Computed properties of LaVN2O (Cc)

LaVN2O was derived from BiVN2O (Cc; itself made from Si2N2O by substitution) by replacing Bi by La.

Structure relaxed by PBEsol in the program VASP. Also run on that structure: the hybrid PBE0 (VASP) and r2SCAN (GPAW). Relaxed separately: the machine-learned potential PET-MAD-S 1.6.

Computing times, on virtual CPUs of a shared server
Method | k-points | One run
PBEsol (VASP) | 5×5×5 | not given
r2SCAN (GPAW) | 5×5×5 | 21 min on 8 CPUs
PBE0 (VASP) | 3×3×3 | not given
PET-MAD-S 1.6 | n/a | under 1 s on 1 CPU
One run is the wall time to compute the 10-atom cell from scratch, at fixed geometry with those k-points, plus any analysis of its bands, orbitals and charges, which differs between methods.

The PBE0 k-mesh misses a band edge, which was reached by a step of 0.13 eV along the PBEsol bands.

Property | Method and value
Band gap (eV) | PBEsol gives 2.38, PBE0 gives 4.27, r2SCAN gives 2.67
Formation energy (eV/atom) | PBEsol gives −1.800
Volume per atom (Å³) | PBEsol gives 17.26, PET-MAD-S 1.6 gives 17.21
Bulk modulus (GPa) | PET-MAD-S 1.6 gives 54
Highest TO phonon at Γ (cm⁻¹) | PBEsol gives 909, PET-MAD-S 1.6 gives 891

In PBEsol the gap is indirect; the valence edge is mainly N p; the conduction edge is mainly V d.

At 0 K, PBEsol finds no imaginary vibration at the zone centre.

data_LaVN2O
_symmetry_space_group_name_H-M 'Cc'
_symmetry_Int_Tables_number 9
_cell_length_a 10.33
_cell_length_b 6.074
_cell_length_c 5.771
_cell_angle_alpha 90
_cell_angle_beta 107.58
_cell_angle_gamma 90
loop_
_atom_site_label
_atom_site_fract_x
_atom_site_fract_y
_atom_site_fract_z
N1 0.2504 0.5317 0.4554
N2 0.2729 0.1098 0.3186
O1 0.005 0.0987 0.8547
V1 0.3272 0.3652 0.2716
La1 0.1444 0.1902 0.607

La has 4 N at 2.36 to 2.62 and 2 O at 2.38 to 2.45 Å; V has 3 N at 1.70 to 1.87 and 1 O at 1.77 Å.